Relaxed structures: Al4GaP3As2

Films of Al4GaP3As2 with (010) faces were cut to different thicknesses. Each has the bulk's composition, and bare surfaces. Indices refer to the conventional cell of the ordered crystal (Cm). The in-plane lattice was held at the bulk's, and all atoms relaxed.

Al4GaP3As2 (Cm), relaxed in HSE06:
{"group": "Cm", "cell": {"a": 20.418, "b": 3.931, "c": 5.55, "beta": 105.75}, "sites": [["Al", "2a", 0.1032, 0.5, 0.5968], ["Al", "2a", 0.1999, 0, 0.194], ["Al", "2a", 0.2969, 0.5, 0.7905], ["Al", "2a", 0.3967, 0, 0.4062], ["As", "2a", 0.0014, 0.5, 0.7507], ["As", "2a", 0.3985, 0.5, 0.1489], ["Ga", "2a", 0.0033, 0, 0.0126], ["P", "2a", 0.103, 0, 0.3535], ["P", "2a", 0.2001, 0.5, 0.9496], ["P", "2a", 0.297, 0, 0.5472]]}

The (010) surface of Al4GaP3As2 (Cm), 3.9 Å film, relaxed in HSE06:
20
Lattice="19.6512 -0.0004 0 -0.0019 5.5505 0 0 0 14.962" pbc="T T F"
As 0.013 3.939 6.186
As 11.773 3.945 6.204
P 15.717 3.937 6.337
P 3.956 3.939 6.404
P 7.837 3.943 6.407
Al 1.995 3.009 7.236
Ga 9.793 2.995 7.247
Al 13.775 2.994 7.193
Al 17.663 2.986 7.172
Al 5.897 3.002 7.274
Al 11.822 0.234 7.726
Al 15.723 0.227 7.688
Ga 19.62 0.22 7.715
Al 3.95 0.219 7.769
Al 7.839 0.211 7.79
P 5.892 1.162 8.625
P 13.783 1.163 8.558
P 17.663 1.168 8.555
As 1.948 1.17 8.758
As 9.839 1.163 8.775

The (010) surface of Al4GaP3As2 (Cm), 3.9 Å film, relaxed in PBEsol:
20
Lattice="19.6151 0 0 -0.0018 5.5399 0 0 0 14.962" pbc="T T F"
As 0.015 3.931 6.178
As 11.745 3.926 6.188
P 15.687 3.921 6.316
P 3.949 3.923 6.39
P 7.827 3.926 6.395
Al 13.746 2.996 7.21
Al 17.634 2.99 7.19
Al 1.99 3.012 7.261
Al 5.888 3.004 7.298
Ga 9.776 2.995 7.262
Al 11.798 0.242 7.701
Al 15.696 0.234 7.664
Ga 19.584 0.225 7.7
Al 3.94 0.226 7.752
Al 7.827 0.22 7.772
P 5.881 1.151 8.646
P 13.758 1.153 8.572
P 17.636 1.156 8.567
As 1.938 1.156 8.774
As 9.824 1.161 8.784

The (010) surface of Al4GaP3As2 (Cm), 3.9 Å film, relaxed in r2SCAN:
20
Lattice="19.6425 0.0002 0 -0.0017 5.5485 0 0 0 14.962" pbc="T T F"
As 0.013 3.942 6.193
As 11.764 3.944 6.214
P 15.709 3.935 6.339
P 3.955 3.937 6.407
P 7.839 3.941 6.415
Al 1.992 3.007 7.23
Ga 9.79 2.993 7.247
Al 13.766 2.992 7.191
Al 17.658 2.986 7.167
Al 5.896 3.001 7.273
Al 11.815 0.233 7.732
Al 15.718 0.227 7.688
Ga 19.612 0.219 7.715
Al 3.946 0.218 7.771
Al 7.837 0.212 7.795
P 17.661 1.167 8.547
P 5.888 1.16 8.623
P 13.777 1.163 8.555
As 1.943 1.17 8.748
As 9.835 1.168 8.769

The (010) surface of Al4GaP3As2 (Cm), 5.9 Å film, relaxed in HSE06:
30
Lattice="19.6512 -0.0004 0 -0.0019 5.5505 0 0 0 16.9239" pbc="T T F"
As 11.813 4.192 6.227
As 19.627 4.193 6.211
P 3.975 4.149 6.357
P 15.722 4.139 6.377
P 7.808 4.154 6.351
Al 2.003 3.024 6.838
Ga 9.781 3.021 6.843
Al 5.893 2.96 6.889
Al 13.792 2.961 6.884
Al 17.655 2.958 6.872
As 1.975 1.199 8.462
P 5.889 1.194 8.462
As 9.814 1.182 8.462
P 13.792 1.199 8.462
P 17.658 1.207 8.462
Al 3.98 5.293 8.462
Al 7.795 5.297 8.462
Al 11.854 5.338 8.462
Al 15.725 5.321 8.462
Ga 19.589 5.331 8.462
Al 5.893 2.96 10.035
Al 13.792 2.961 10.04
Al 2.003 3.024 10.086
Ga 9.781 3.021 10.081
Al 17.655 2.958 10.052
P 15.722 4.139 10.547
P 3.975 4.149 10.567
P 7.808 4.154 10.573
As 11.813 4.192 10.697
As 19.627 4.193 10.713

The (010) surface of Al4GaP3As2 (Cm), 5.9 Å film, relaxed in PBEsol:
30
Lattice="19.6151 0 0 -0.0018 5.5399 0 0 0 16.9239" pbc="T T F"
As 11.784 4.192 6.215
As 19.591 4.205 6.203
P 3.97 4.15 6.343
P 7.801 4.153 6.337
P 15.692 4.142 6.364
Al 1.997 3.026 6.854
Al 5.886 2.959 6.906
Ga 9.763 3.022 6.861
Al 13.762 2.963 6.902
Al 17.625 2.96 6.887
As 1.966 1.181 8.462
P 5.877 1.176 8.462
As 9.797 1.172 8.462
P 13.769 1.183 8.462
P 17.628 1.192 8.462
Al 3.974 5.259 8.462
Al 7.781 5.265 8.462
Al 11.835 5.305 8.462
Al 15.699 5.293 8.462
Ga 19.548 5.3 8.462
Al 5.886 2.959 10.018
Al 13.762 2.963 10.022
Al 17.625 2.96 10.037
Al 1.997 3.026 10.07
Ga 9.763 3.022 10.063
P 3.97 4.15 10.581
P 15.692 4.142 10.56
P 7.801 4.153 10.587
As 11.784 4.192 10.709
As 19.591 4.205 10.721

The (010) surface of Al4GaP3As2 (Cm), 5.9 Å film, relaxed in r2SCAN:
30
Lattice="19.6425 0.0002 0 -0.0017 5.5485 0 0 0 16.9239" pbc="T T F"
As 11.802 4.186 6.231
As 19.62 4.195 6.216
P 3.973 4.145 6.358
P 7.812 4.15 6.352
P 15.714 4.136 6.378
Al 2 3.022 6.831
Ga 9.777 3.021 6.845
Al 5.893 2.959 6.883
Al 13.782 2.959 6.879
Al 17.649 2.958 6.865
As 1.971 1.204 8.462
P 5.886 1.195 8.462
As 9.81 1.186 8.462
P 13.784 1.2 8.462
P 17.654 1.21 8.462
Al 3.975 5.295 8.462
Al 7.795 5.298 8.462
Al 11.845 5.338 8.462
Al 15.72 5.323 8.462
Ga 19.583 5.333 8.462
Al 5.893 2.959 10.04
Al 13.782 2.959 10.045
Al 2 3.022 10.093
Ga 9.777 3.021 10.078
Al 17.649 2.958 10.059
P 15.714 4.136 10.546
P 3.973 4.145 10.566
P 7.812 4.15 10.572
As 11.802 4.186 10.693
As 19.62 4.195 10.708

The (010) surface of Al4GaP3As2 (Cm), 7.8 Å film, relaxed in HSE06:
40
Lattice="19.6512 -0.0004 0 -0.0019 5.5505 0 0 0 18.8859" pbc="T T F"
As 11.811 4.185 6.19
As 19.627 4.193 6.184
P 7.803 4.158 6.349
P 15.72 4.145 6.362
P 3.983 4.157 6.354
Al 2.004 3.094 6.938
Ga 9.78 3.08 6.937
Al 5.893 3.012 7.006
Al 13.788 3.024 6.988
Al 17.656 3.024 6.976
Al 11.846 5.436 8.312
Al 15.722 5.403 8.349
Ga 19.595 5.44 8.321
Al 3.981 5.379 8.363
Al 7.801 5.378 8.364
P 5.893 1.249 8.534
As 9.809 1.245 8.503
As 1.985 1.262 8.506
P 13.792 1.253 8.508
P 17.648 1.259 8.506
P 3.966 4.028 10.378
P 7.822 4.034 10.38
As 11.81 4.037 10.38
P 15.718 4.024 10.352
As 19.633 4.02 10.383
Al 5.897 2.627 10.537
Al 13.808 2.604 10.522
Al 17.628 2.603 10.522
Al 2.021 2.66 10.574
Ga 9.771 2.665 10.565
Al 3.963 0.249 11.898
Al 7.832 0.249 11.91
Al 15.72 0.236 11.88
Al 11.831 0.319 11.948
Ga 19.607 0.305 11.949
P 5.895 1.37 12.524
P 13.81 1.382 12.532
P 17.63 1.383 12.537
As 1.986 1.41 12.696
As 9.803 1.418 12.702

The (010) surface of Al4GaP3As2 (Cm), 7.8 Å film, relaxed in PBEsol:
40
Lattice="19.6151 0 0 -0.0018 5.5399 0 0 0 18.8859" pbc="T T F"
As 11.783 4.18 6.181
As 19.591 4.204 6.184
P 15.69 4.144 6.349
P 3.978 4.156 6.34
P 7.794 4.154 6.337
Al 5.884 3.014 7.03
Al 13.759 3.03 7.014
Al 17.626 3.032 7.003
Al 1.998 3.103 6.966
Ga 9.762 3.084 6.959
Al 11.823 5.414 8.31
Al 15.695 5.383 8.347
Ga 19.557 5.423 8.327
Al 3.973 5.357 8.361
Al 7.789 5.357 8.362
As 1.978 1.249 8.512
P 5.883 1.237 8.543
As 9.791 1.24 8.507
P 13.768 1.24 8.516
P 17.619 1.248 8.514
P 15.689 4.007 10.343
P 3.96 4.01 10.37
P 7.811 4.017 10.372
As 11.785 4.019 10.374
As 19.598 4.01 10.379
Al 5.889 2.613 10.539
Al 13.782 2.587 10.525
Al 17.598 2.587 10.524
Al 2.017 2.644 10.576
Ga 9.75 2.653 10.559
Al 15.693 0.244 11.856
Al 3.953 0.26 11.872
Al 7.82 0.262 11.883
Al 11.807 0.333 11.92
Ga 19.571 0.315 11.927
P 5.884 1.374 12.537
P 13.786 1.386 12.546
P 17.603 1.384 12.549
As 1.976 1.41 12.705
As 9.784 1.434 12.702

The (010) surface of Al4GaP3As2 (Cm), 7.8 Å film, relaxed in r2SCAN:
40
Lattice="19.6425 0.0002 0 -0.0017 5.5485 0 0 0 18.8859" pbc="T T F"
As 11.799 4.182 6.199
As 19.62 4.198 6.192
P 15.712 4.141 6.365
P 3.981 4.153 6.357
P 7.808 4.155 6.354
Al 2.001 3.089 6.926
Ga 9.777 3.078 6.938
Al 5.894 3.008 6.995
Al 13.778 3.019 6.976
Al 17.651 3.021 6.963
Al 11.838 5.434 8.318
Al 15.716 5.403 8.35
Ga 19.588 5.44 8.327
Al 3.976 5.379 8.363
Al 7.801 5.379 8.367
As 9.805 1.249 8.5
As 1.981 1.264 8.498
P 5.891 1.251 8.529
P 13.785 1.255 8.504
P 17.645 1.261 8.499
P 3.963 4.029 10.382
P 7.823 4.035 10.387
As 11.802 4.038 10.388
P 15.711 4.025 10.357
As 19.626 4.023 10.386
Al 5.896 2.628 10.536
Al 13.798 2.605 10.523
Al 17.623 2.605 10.519
Al 2.017 2.66 10.568
Ga 9.768 2.666 10.559
Al 3.958 0.245 11.91
Al 7.831 0.247 11.923
Al 15.716 0.233 11.891
Ga 19.599 0.304 11.948
Al 11.823 0.315 11.96
P 5.891 1.367 12.521
P 13.803 1.379 12.529
P 17.63 1.381 12.532
As 1.979 1.408 12.687
As 9.799 1.424 12.694
